Relaxed structures: Ge4SSeTe2

One point defect at a time was put into Ge4SSeTe2: Ge-on-S antisite; Te vacancy (site 1 of 2). The perfect cell has 32 atoms. Its lattice was held, and the atoms relaxed.

Ge4SSeTe2 (R3m), relaxed in r2SCAN:
{"group": "R3m", "cell": {"a": 4.026, "c": 42.924}, "sites": [["Ge", "3a", 0, 0, 0.2399], ["Ge", "3a", 0, 0, 0.4934], ["Ge", "3a", 0, 0, 0.7514], ["Ge", "3a", 0, 0, 0.9949], ["S", "3a", 0, 0, 0.134], ["Se", "3a", 0, 0, 0.8771], ["Te", "3a", 0, 0, 0.3828], ["Te", "3a", 0, 0, 0.6265]]}

A neutral Ge-on-S antisite in Ge4SSeTe2 (R3m), 32-atom cell, relaxed in r2SCAN:
{"group": "R3m", "cell": {"a": 8.051, "c": 42.924}, "sites": [["Ge", "3a", 0, 0, 0.2509], ["Ge", "3a", 0, 0, 0.4947], ["Ge", "3a", 0, 0, 0.6286], ["Ge", "3a", 0, 0, 0.7393], ["Ge", "3a", 0, 0, 0.9947], ["Ge", "9b", 0.0027, 0.5013, 0.9914], ["Ge", "9b", 0.003, 0.5015, 0.4965], ["Ge", "9b", 0.0127, 0.5064, 0.2521], ["Ge", "9b", 0.168, 0.3359, 0.0737], ["S", "9b", 0.1709, 0.3419, 0.968], ["Se", "3a", 0, 0, 0.377], ["Se", "9b", 0.1687, 0.3374, 0.7105], ["Te", "3a", 0, 0, 0.1282], ["Te", "3a", 0, 0, 0.8827], ["Te", "9b", 0.1667, 0.3335, 0.2154], ["Te", "9b", 0.1679, 0.3357, 0.4603]]}

A neutral Ge-on-S antisite in Ge4SSeTe2 (R3m), 32-atom cell, relaxed in PBEsol:
{"group": "R3m", "cell": {"a": 8.021, "c": 40.134}, "sites": [["Ge", "3a", 0, 0, 0.129], ["Ge", "3a", 0, 0, 0.2402], ["Ge", "3a", 0, 0, 0.4954], ["Ge", "3a", 0, 0, 0.7543], ["Ge", "3a", 0, 0, 0.9965], ["Ge", "9b", 0.0001, 0.5001, 0.2416], ["Ge", "9b", 0.0034, 0.5017, 0.4935], ["Ge", "9b", 0.0043, 0.5021, 0.999], ["Ge", "9b", 0.0134, 0.5067, 0.7556], ["S", "9b", 0.1686, 0.3371, 0.465], ["Se", "3a", 0, 0, 0.8749], ["Se", "9b", 0.1684, 0.3368, 0.2074], ["Te", "3a", 0, 0, 0.3812], ["Te", "3a", 0, 0, 0.626], ["Te", "9b", 0.0006, 0.5003, 0.3809], ["Te", "9b", 0.1679, 0.3358, 0.9579]]}

A neutral Te vacancy (site 1 of 2) in Ge4SSeTe2 (R3m), 32-atom cell, relaxed in r2SCAN:
31
Lattice="8.0512 0 0 4.0256 6.9725 0 -4.0256 -2.3242 14.3079" pbc="T T T"
Te 3.825 2.34 1.975
Te 6.109 5.649 1.976
Te 10.152 5.972 1.975
Te 8.037 2.329 2.226
Ge 4.013 4.654 3.473
Ge 6.115 1.146 3.77
Ge 1.973 1.257 3.77
Ge 7.974 4.586 3.769
S -0.425 0.265 5.489
S 1.981 3.004 5.49
S 6.456 3.719 5.491
S 4.012 0.005 6.012
Ge 8.039 2.33 6.743
Ge 6.056 -0.871 6.998
Ge 3.751 2.213 6.997
Ge 6.258 5.648 6.999
Se 6.093 0.874 8.895
Se 2.221 1.373 8.895
Se 7.751 4.743 8.896
Se 4.013 4.654 9.335
Ge 4.014 0.006 10.178
Ge -0.182 -0.068 10.535
Ge 2.15 3.381 10.535
Ge 6.047 3.676 10.535
Te 2.214 -1.431 12.568
Te -1.895 -0.835 12.567
Te 3.67 2.282 12.569
Ge 4.013 4.655 13.886
Ge -1.541 1.391 14.286
Ge 1.56 1.478 14.287
Ge -0.063 4.116 14.286
